Crystal record: As2SiWO8 (Pm)

This crystal was modelled from Sb2SiWO8 (Pm; itself made from SbAsO4 by substitution) by replacing Sb by As.

We optimised the atoms and lattice with plane-wave rev-vdW-DF2 in VASP, keeping the symmetry. We then ran the hybrid PBE0@PBE (GPAW) on the result.

Computing times, on virtual CPUs of a shared server
Method | k-points | One run
rev-vdW-DF2 (VASP) | 5×4×5 | not given
PBE0@PBE (GPAW) | 3×2×3 | 3.3 min on 4 CPUs
One run is the wall time to compute the 12-atom cell from scratch, at fixed geometry with those k-points, plus any analysis of its bands, orbitals and charges, which differs between methods.

A machine-learned potential finds that this structure, once disturbed, distorts and gains at least 100 meV per atom. The PBE0@PBE k-mesh misses a band edge, which was reached by a step of 0.29 eV along the rev-vdW-DF2 bands. Spin-orbit coupling is left out of the properties listed below, though the crystal holds W. In rev-vdW-DF2, the valence edge lies off the points of symmetry and was only roughly located, which at times puts the hole mass 10% or more off.

Property | rev-vdW-DF2 | PBE0@PBE
Band gap (eV) | 2.09 | 4.37
Formation energy (eV/atom) | −1.822 | n/a
Volume per atom (Å³) | 14.76 | n/a
Harmonic-mean hole mass (m_e) | 1.70 | n/a

In rev-vdW-DF2 the gap is indirect; the valence edge is mainly O p; the conduction edge is mainly W d.

{"space_group": "Pm (No. 6)", "abc_angstrom": [4.874, 6.787, 5.358], "angles": [90, 92.24, 90], "sites": [["O", "2c", 0.8136, 0.3035, 0.2937], ["O", "2c", 0.2259, 0.2041, 0.7294], ["O", "1b", 0.8402, 0.5, 0.7915], ["O", "1a", 0.1361, 0, 0.162], ["O", "1b", 0.3259, 0.5, 0.0514], ["O", "1a", 0.6212, 0, 0.9809], ["Si", "1a", 0.2875, 0, 0.8874], ["As", "1b", 0.2077, 0.5, 0.693], ["As", "1a", 0.8032, 0, 0.285], ["W", "1b", 0.6993, 0.5, 0.1026]]}